Relaxed structures: BeZnSeTe

Biaxial strain was applied to BeZnSeTe in the (0001) plane. Positive strain is tensile. Indices refer to the conventional cell of the ordered crystal (P3m1). The atoms and the rest of the lattice relaxed, so that the only stress is the imposed one.

BeZnSeTe (P3m1), relaxed in optB86b-vdW+U (VASP):
{"group": "P3m1", "cell": {"a": 3.987, "c": 6.57}, "sites": [["Be", "1a", 0, 0, 0.5165], ["Se", "1a", 0, 0, 0.8575], ["Te", "1c", "2/3", "1/3", 0.3882], ["Zn", "1c", "2/3", "1/3", 0.9878]]}

BeZnSeTe (P3m1), -0.5% biaxial strain in the (0001) plane, relaxed in PBEsol (Quantum ESPRESSO):
{"group": "P3m1", "cell": {"a": 3.94, "c": 6.535}, "sites": [["Be", "1a", 0, 0, 0.5164], ["Se", "1a", 0, 0, 0.8562], ["Te", "1c", "2/3", "1/3", 0.3886], ["Zn", "1c", "2/3", "1/3", 0.9888]]}

BeZnSeTe (P3m1), -0.5% biaxial strain in the (0001) plane, relaxed in optB86b-vdW+U (VASP):
{"group": "P3m1", "cell": {"a": 3.967, "c": 6.584}, "sites": [["Be", "1a", 0, 0, 0.5169], ["Se", "1a", 0, 0, 0.8569], ["Te", "1c", "2/3", "1/3", 0.3878], ["Zn", "1c", "2/3", "1/3", 0.9885]]}

BeZnSeTe (P3m1), -1% biaxial strain in the (0001) plane, relaxed in PBEsol (Quantum ESPRESSO):
{"group": "P3m1", "cell": {"a": 3.921, "c": 6.55}, "sites": [["Be", "1a", 0, 0, 0.5168], ["Se", "1a", 0, 0, 0.8555], ["Te", "1c", "2/3", "1/3", 0.3881], ["Zn", "1c", "2/3", "1/3", 0.9895]]}

BeZnSeTe (P3m1), -1% biaxial strain in the (0001) plane, relaxed in optB86b-vdW+U (VASP):
{"group": "P3m1", "cell": {"a": 3.947, "c": 6.599}, "sites": [["Be", "1a", 0, 0, 0.5172], ["Se", "1a", 0, 0, 0.8563], ["Te", "1c", "2/3", "1/3", 0.3873], ["Zn", "1c", "2/3", "1/3", 0.9892]]}

BeZnSeTe (P3m1), -1.5% biaxial strain in the (0001) plane, relaxed in optB86b-vdW+U (VASP):
{"group": "P3m1", "cell": {"a": 3.927, "c": 6.613}, "sites": [["Be", "1a", 0, 0, 0.5176], ["Se", "1a", 0, 0, 0.8556], ["Te", "1c", "2/3", "1/3", 0.3869], ["Zn", "1c", "2/3", "1/3", 0.9899]]}

BeZnSeTe (P3m1), -1.5% biaxial strain in the (0001) plane, other dimensions held, relaxed in PBEsol (Quantum ESPRESSO):
{"group": "P3m1", "cell": {"a": 3.901, "c": 6.52}, "sites": [["Be", "1a", 0, 0, 0.5167], ["Se", "1a", 0, 0, 0.8554], ["Te", "1c", "2/3", "1/3", 0.3881], ["Zn", "1c", "2/3", "1/3", 0.9898]]}

BeZnSeTe (P3m1), -1.5% biaxial strain in the (0001) plane, other dimensions held, relaxed in optB86b-vdW+U (VASP):
{"group": "P3m1", "cell": {"a": 3.927, "c": 6.57}, "sites": [["Be", "1a", 0, 0, 0.5171], ["Se", "1a", 0, 0, 0.8561], ["Te", "1c", "2/3", "1/3", 0.3872], ["Zn", "1c", "2/3", "1/3", 0.9895]]}
